Relaxed structures: In4PSb3

In In4PSb3, every In atom was replaced by Al or Ga. Each began in the structure of In4PSb3, and the atoms and the lattice relaxed within its symmetry.

In4PSb3 (Pmm2), relaxed in LDA (CP2K):
{"group": "Pmm2", "cell": {"a": 4.457, "b": 8.931, "c": 6.293}, "sites": [["In", "1c", 0.5, 0, 0.5117], ["In", "1d", 0.5, 0.5, 0.4657], ["In", "2g", 0, 0.2683, 0.0124], ["P", "1b", 0, 0.5, 0.2507], ["Sb", "1a", 0, 0, 0.2482], ["Sb", "2h", 0.5, 0.2608, 0.7494]]}

Al4PSb3 (Pmm2), relaxed in r2SCAN (VASP):
{"group": "Pmm2", "cell": {"a": 4.243, "b": 8.507, "c": 5.983}, "sites": [["Al", "1c", 0.5, 0, 0.5125], ["Al", "1d", 0.5, 0.5, 0.4616], ["Al", "2g", 0, 0.2717, 0.0144], ["P", "1b", 0, 0.5, 0.2504], ["Sb", "1a", 0, 0, 0.2479], ["Sb", "2h", 0.5, 0.2621, 0.7494]]}

Al4PSb3 (Pmm2), relaxed in LDA (CP2K):
{"group": "Pmm2", "cell": {"a": 4.195, "b": 8.405, "c": 5.905}, "sites": [["Al", "1c", 0.5, 0, 0.5122], ["Al", "1d", 0.5, 0.5, 0.4628], ["Al", "2g", 0, 0.2709, 0.0136], ["P", "1b", 0, 0.5, 0.2507], ["Sb", "1a", 0, 0, 0.2481], ["Sb", "2h", 0.5, 0.2619, 0.7495]]}

Ga4PSb3 (Pmm2), relaxed in r2SCAN (VASP):
{"group": "Pmm2", "cell": {"a": 4.217, "b": 8.443, "c": 5.948}, "sites": [["Ga", "1c", 0.5, 0, 0.5122], ["Ga", "1d", 0.5, 0.5, 0.4637], ["Ga", "2g", 0, 0.2709, 0.0132], ["P", "1b", 0, 0.5, 0.249], ["Sb", "1a", 0, 0, 0.2493], ["Sb", "2h", 0.5, 0.2611, 0.7496]]}

Ga4PSb3 (Pmm2), relaxed in LDA (CP2K):
{"group": "Pmm2", "cell": {"a": 4.168, "b": 8.347, "c": 5.879}, "sites": [["Ga", "1c", 0.5, 0, 0.5127], ["Ga", "1d", 0.5, 0.5, 0.4635], ["Ga", "2g", 0, 0.2705, 0.0131], ["P", "1b", 0, 0.5, 0.2493], ["Sb", "1a", 0, 0, 0.2492], ["Sb", "2h", 0.5, 0.2613, 0.7495]]}

Ga4PSb3 (Pmm2), held on the lattice of In4PSb3, relaxed in r2SCAN (VASP):
{"group": "Pmm2", "cell": {"a": 4.519, "b": 9.066, "c": 6.377}, "sites": [["Ga", "1c", 0.5, 0, 0.5104], ["Ga", "1d", 0.5, 0.5, 0.4691], ["Ga", "2g", 0, 0.2728, 0.0118], ["P", "1b", 0, 0.5, 0.2437], ["Sb", "1a", 0, 0, 0.2532], ["Sb", "2h", 0.5, 0.2595, 0.75]]}

Ga4PSb3 (Pmm2), held on the lattice of In4PSb3, relaxed in LDA (CP2K):
{"group": "Pmm2", "cell": {"a": 4.459, "b": 8.946, "c": 6.284}, "sites": [["Ga", "1c", 0.5, 0, 0.5111], ["Ga", "1d", 0.5, 0.5, 0.4685], ["Ga", "2g", 0, 0.272, 0.0117], ["P", "1b", 0, 0.5, 0.2445], ["Sb", "1a", 0, 0, 0.2528], ["Sb", "2h", 0.5, 0.2596, 0.7499]]}
